Relaxed structures: CuZnAs

In CuZnAs, every Cu atom was replaced by Li, Ag or Au. Each began in the structure of CuZnAs, and the atoms and the lattice relaxed within its symmetry.

CuZnAs (P63mc), relaxed in PBEsol (VASP):
{"group": "P6_3mc", "cell": {"a": 4.131, "c": 7.123}, "sites": [["As", "2b", "1/3", "2/3", 0.4586], ["Cu", "2a", 0, 0, 0.0009], ["Zn", "2b", "1/3", "2/3", 0.1188]]}

CuZnAs (P63mc), relaxed in WC (GPAW):
{"group": "P6_3mc", "cell": {"a": 4.137, "c": 7.115}, "sites": [["As", "2b", "1/3", "2/3", 0.4579], ["Cu", "2a", 0, 0, 0.0021], ["Zn", "2b", "1/3", "2/3", 0.1183]]}

LiZnAs (P63mc), relaxed in WC (GPAW):
{"group": "P6_3mc", "cell": {"a": 4.133, "c": 6.67}, "sites": [["As", "2b", "1/3", "2/3", 0.5495], ["Li", "2a", 0, 0, 0.3649], ["Zn", "2b", "1/3", "2/3", 0.1638]]}

AgZnAs (P63mc), unstable to distortion according to a learned potential, relaxed in WC (GPAW):
{"group": "P6_3mc", "cell": {"a": 4.448, "c": 6.936}, "sites": [["Ag", "2a", 0, 0, 0.0151], ["As", "2b", "1/3", "2/3", 0.456], ["Zn", "2b", "1/3", "2/3", 0.1071]]}

AuZnAs (P63mc), relaxed in WC (GPAW):
{"group": "P6_3mc", "cell": {"a": 4.413, "c": 7.179}, "sites": [["As", "2b", "1/3", "2/3", 0.4501], ["Au", "2a", 0, 0, 0.0157], ["Zn", "2b", "1/3", "2/3", 0.1125]]}

AuZnAs (P63mc), relaxed in r2SCAN (GPAW):
{"group": "P6_3mc", "cell": {"a": 4.43, "c": 7.22}, "sites": [["As", "2b", "1/3", "2/3", 0.4507], ["Au", "2a", 0, 0, 0.0131], ["Zn", "2b", "1/3", "2/3", 0.1146]]}
